Relaxed structures: InAlPSb

In InAlPSb, one In atom in 8 was replaced by Si, Zn or Pb. All runs used one cell of 32 atoms, in which the atoms and the lattice relaxed.

Si substituting for In in InAlPSb (Pmm2), 1 in 8, relaxed in PBE (VASP):
{"group": "Fmm2", "cell": {"a": 16.845, "b": 17.367, "c": 12.073}, "sites": [["Al", "16e", 0.1225, 0.1253, 0.2406], ["Al", "16e", 0.1251, 0.122, 0.7328], ["In", "4a", 0, 0, 0.0151], ["In", "8b", 0.25, 0.25, 0.0138], ["In", "8c", 0, 0.2486, 0.515], ["In", "8d", 0.2495, 0, 0.5182], ["P", "8c", 0, 0.1144, 0.6221], ["P", "8c", 0, 0.1253, 0.1347], ["P", "16e", 0.2479, 0.1247, 0.1364], ["Sb", "8d", 0.1186, 0, 0.3746], ["Sb", "8d", 0.1266, 0, 0.8645], ["Sb", "16e", 0.1239, 0.2474, 0.8614], ["Si", "4a", 0, 0, 0.5145]]}

Zn substituting for In in InAlPSb (Pmm2), 1 in 8, relaxed in PBE (VASP):
{"group": "Fmm2", "cell": {"a": 16.573, "b": 17.226, "c": 12.321}, "sites": [["Al", "16e", 0.1232, 0.1247, 0.7354], ["Al", "16e", 0.1246, 0.1229, 0.2383], ["In", "4a", 0, 0, 0.0152], ["In", "8b", 0.25, 0.25, 0.0158], ["In", "8c", 0, 0.2468, 0.5162], ["In", "8d", 0.2448, 0, 0.5128], ["P", "8c", 0, 0.1195, 0.6294], ["P", "8c", 0, 0.1262, 0.1328], ["P", "16e", 0.2497, 0.1243, 0.6342], ["Sb", "8d", 0.1126, 0, 0.3688], ["Sb", "8d", 0.1268, 0, 0.8633], ["Sb", "16e", 0.1248, 0.2498, 0.3621], ["Zn", "4a", 0, 0, 0.5267]]}

Pb substituting for In in InAlPSb (Pmm2), 1 in 8, relaxed in PBE (VASP):
{"group": "Fmm2", "cell": {"a": 16.959, "b": 17.459, "c": 12.246}, "sites": [["Al", "16e", 0.125, 0.1256, 0.2355], ["Al", "16e", 0.1258, 0.1267, 0.7388], ["In", "4a", 0, 0, 0.0131], ["In", "8b", 0.25, 0.25, 0.0147], ["In", "8c", 0, 0.2467, 0.0138], ["In", "8d", 0.2493, 0, 0.0146], ["P", "8c", 0, 0.1232, 0.1342], ["P", "8c", 0, 0.1337, 0.6405], ["P", "16e", 0.2498, 0.1252, 0.6339], ["Pb", "4a", 0, 0, 0.5167], ["Sb", "8d", 0.1248, 0, 0.8626], ["Sb", "8d", 0.1292, 0, 0.3586], ["Sb", "16e", 0.1255, 0.249, 0.3649]]}
